Zr5Nb3Pd2 (Amm2)

This crystal was built from Nb4Pd (Fmmm) by replacing 62.5% of the Nb by Zr in an ordered pattern.

How was it computed?
PBEsol: plane-wave DFT, gave the structure
HSE06: hybrid DFT, relaxed for itself
PET-MAD-S 1.6: machine-learned potential, relaxed for itself

Computing times, on virtual CPUs of a shared AMD EPYC server
Method | k-points | One run
PBEsol | 10×8×8 | 2.5 min on 1 CPU
HSE06 | 10×8×8 | 4.4 min on 16 CPUs
PET-MAD-S 1.6 | n/a | under 1 s on 1 CPU
One run is the wall time to compute the 10-atom cell from scratch, at fixed geometry with those k-points, plus any analysis of its bands, orbitals and charges, which differs between methods.

HSE06 tends to make a metal's bands too wide and its moments too large, so a GGA is often nearer to measurement. The density of states is a broadened average over interpolated bands, and can be 20% or more from the value at the Fermi level itself.

What does the calculation predict?
Formation energy (eV/atom): PBEsol gives −0.129, HSE06 gives −0.149, PET-MAD-S 1.6 gives −0.106
Volume per atom (Å³): PBEsol gives 19.05, HSE06 gives 19.84, PET-MAD-S 1.6 gives 19.82
Bulk modulus (GPa): PET-MAD-S 1.6 gives 103
Density of states within 0.4 eV of E_F (states/eV per atom): PBEsol gives 1.15, HSE06 gives 0.73

It has no band gap in PBEsol, and the states at the Fermi level are mainly Zr d and Nb d. It has none in HSE06 either. r2SCAN in a DFT program has no result, as its relaxation didn't settle in 14 steps.

What is known of its stability?
At 0 K, PBEsol finds it unstable, with imaginary vibration at the zone centre (down to 42i cm⁻¹).

Where are the atoms?
The crystal is orthorhombic (Amm2). Its primitive cell in POSCAR format:
Zr5Nb3Pd2
1.0
-3.8934 0 0
0 4.411 0
0 2.2055 -11.0899
Zr Nb Pd
5 3 2
Direct
0.5 0.6974 0.6052
0.5 0.2999 0.4002
0.5 0.9096 0.1808
0 0.4088 0.1825
0.5 0.0876 0.8248
0 0.1876 0.6248
0 0.81 0.3799
0 0.5951 0.8097
0 0.9995 0.0009
0.5 0.5044 0.9913